Lu2NiGa (P4/mmm)

This crystal was derived from Sc2NiGa (P4/mmm) by replacing Sc by Lu. Relaxed with r2SCAN (GPAW) in place of r2SCAN (VASP), this cell has proportions that differ by 2%, so its geometry is uncertain.

The geometry is from r2SCAN (VASP, 500 eV cutoff) under symmetry constraints. Values from PBEsol (VASP), the machine-learned potential MACE-MPA-0 and SG4 (VASP) follow a separate relaxation.

Computing times, on virtual CPUs of a shared AMD EPYC server
Method | k-points | One run
r2SCAN (VASP) | 12×12×6 | not given
r2SCAN (GPAW) | 12×12×6 | 2.7 min on 8 CPUs
PBEsol (VASP) | 12×12×6 | not given
SG4 (VASP) | 12×12×6 | not given
MACE-MPA-0 | n/a | under 1 s on 1 CPU
PBEsol+DMFT (w2dynamics) | 14×14×8 | not given
One run is the wall time to compute the 4-atom cell from scratch, at fixed geometry with those k-points, plus any analysis of its bands, orbitals and charges, which differs between methods. DMFT's k-points and times are for primitive cells, which can have fewer atoms, and one run covers its bands and all the iterations of its loop.

The properties listed below are for a state with no moment on Ni. The Fermi velocity is from interpolated bands, which at times puts it 10 to 20% too low. SG4 is a GGA for solids, built on the semiclassical atom's expansion to fourth order. The density of states is a broadened average over interpolated bands, and can be 20% or more from the value at the Fermi level itself.

The crystal is tetragonal, P4/mmm (No. 123), with a = 3.331 Å, c = 6.990 Å. Its sites are Lu 2g (0, 0, 0.229); Ni 1c (1/2, 1/2, 0); Ga 1d (1/2, 1/2, 1/2).

At 0 K, MACE-MPA-0 finds no imaginary vibration in a supercell of 64 atoms.

Formation energy (eV/atom): r2SCAN gives −0.543, PBEsol gives −0.525, MACE-MPA-0 gives −0.555
Volume per atom (Å³): r2SCAN gives 19.38, PBEsol gives 18.87, MACE-MPA-0 gives 19.83, SG4 gives 18.99
Bulk modulus (GPa): MACE-MPA-0 gives 85
Density of states at E_F (states/eV per atom): r2SCAN gives 0.49, PBEsol gives 0.53, SG4 gives 0.53
Mean Fermi velocity (10⁵ m/s): r2SCAN gives 5.0, PBEsol gives 4.5, SG4 gives 4.4

It has no band gap in r2SCAN, and the states at the Fermi level are mainly Ni d and Lu d. Dynamical mean-field theory (PBEsol+DMFT in w2dynamics; U = 8.5 eV and J = 0.93 eV on Ni d; no 4f states) describes the paramagnet at 600 K. Such results depend on U and J. The paramagnet is a Fermi liquid. It has a mass enhancement of 1.1 and no large unscreened d moment.